Magnetic moments of Mn3ZnFe8O16 (R3m)

The starting structure is Materials Project mp-1221853.

VASP relaxed the atoms and the lattice in PBE+U, with PBE PAW potentials (O, Mn_pv, Fe_pv, Zn), a 520 eV cutoff, Gaussian smearing of 0.05 eV, U = 3.9 eV on Mn d, U = 5.3 eV on Fe d and 5×5×5 k-points along the computed cell's own vectors. r2SCAN was run once at that geometry, with no U, from the same starting spins. The spins are collinear and spin–orbit coupling is left out, so no moment has an orbital part. An atom's moment is the part within a sphere round it, so the atoms' moments needn't add up to the cell's. In a test, such moments on V to Ni lay typically 0.2 to 0.4 μB from measured ordered moments. In a test, a search of spin orders like the one below ended with antiparallel spins for three in four known antiferromagnets, and with parallel ones for seven in eight ferromagnets.

Computing times, on virtual CPUs of a shared server
Method | k-points | Work | Runs | Total CPU time
PBE+U (VASP) | 5×5×5 | 1 cell of 28 atoms, relaxed | 7 | 6.1 h
r2SCAN (VASP) | 5×5×5 | 1 cell of 28 atoms, fixed geometry | 1 | 1.7 h
A total includes any relaxation, mostly from another method's geometry, and further runs for band edges, spin states, other properties or references, whose cells and meshes can differ.

The PBE+U formation energy is against the pure elements, each relaxed by the same method but with no U on Mn or Fe. It includes the fitted corrections of Wang et al. (2021) that the Materials Project uses: −0.687 eV for each O, −1.668 eV for each Mn and −2.256 eV for each Fe. In a test on known compounds, such values lay typically 0.05 eV per atom from measured enthalpies, and over 0.18 in one case of ten. It doesn't show whether the crystal is stable against other compounds.

The crystal is trigonal (R3m). Its 28-atom cell in fractional coordinates:
a, b, c = 6.084, 6.084, 10.54 Å; α, β, γ = 90°, 106.78°, 120°
O 0.7629 0.3815 0.1444
O 0.7596 0.8798 0.6393
O 0.7608 0.1512 0.3704
O 0.7614 0.6545 0.8683
O 0.2192 0.6096 0.3704
O 0.2138 0.1069 0.8683
O 0.7608 0.6096 0.3704
O 0.7614 0.1069 0.8683
O 0.2381 0.1191 0.3572
O 0.238 0.619 0.857
O 0.2379 0.3449 0.131
O 0.2381 0.8454 0.6309
O 0.7861 0.8931 0.131
O 0.7855 0.3927 0.6309
O 0.2379 0.8931 0.131
O 0.2381 0.3927 0.6309
Mn 0.6254 0.3127 0.9381
Mn 0.3753 0.6877 0.063
Mn 0.3747 0.1873 0.562
Fe 0.9997 0.9999 0.9996
Fe 0.0006 0.5003 0.5009
Fe 0.0012 0.7514 0.2509
Fe 0.9992 0.2495 0.7489
Fe 0.4995 0.2498 0.2509
Fe 0.4994 0.7497 0.7489
Fe 0.0012 0.2498 0.2509
Fe 0.9992 0.7497 0.7489
Zn 0.6248 0.8124 0.4373

Spin moments in μB, in the same order of atoms:
PBE+U: 0.23 0.25 0.25 0.23 0.25 0.23 0.25 0.23 0.24 0.23 0.23 0.24 0.23 0.24 0.23 0.24 −4.48 −4.48 −4.48 4.27 4.29 4.28 4.28 4.28 4.28 4.28 4.28 0.05
r2SCAN: 0.27 0.31 0.32 0.27 0.32 0.27 0.32 0.27 0.28 0.27 0.27 0.28 0.27 0.28 0.27 0.28 −4.28 −4.28 −4.28 4.09 4.12 4.11 4.10 4.11 4.10 4.11 4.10 0.05

Net spin moment of the 28-atom cell: PBE+U gives 25.00 μB, r2SCAN gives 25.03 μB
Formation energy: PBE+U gives −1.820 eV/atom
Volume: PBE+U gives 11.38 Å³ per atom

In PBE+U the state given has antiparallel spins that don't cancel, and a gap at the computed k-points. Its spins started with sizes of 5 μB on Mn and 5 μB on Fe. The crystal was first relaxed from a start with parallel spins, and two other patterns of signs were then tried at that geometry. The lower lay 106 meV per atom of Fe or Mn below the first state, so it was relaxed in its turn and is the one given. The first had parallel spins, with a net moment of 55.00 μB for this cell. An order that wasn't tried may lie lower. The relaxation kept the symmetry of the atoms and their starting spins. Any distortions of under 0.02 Å were then averaged out.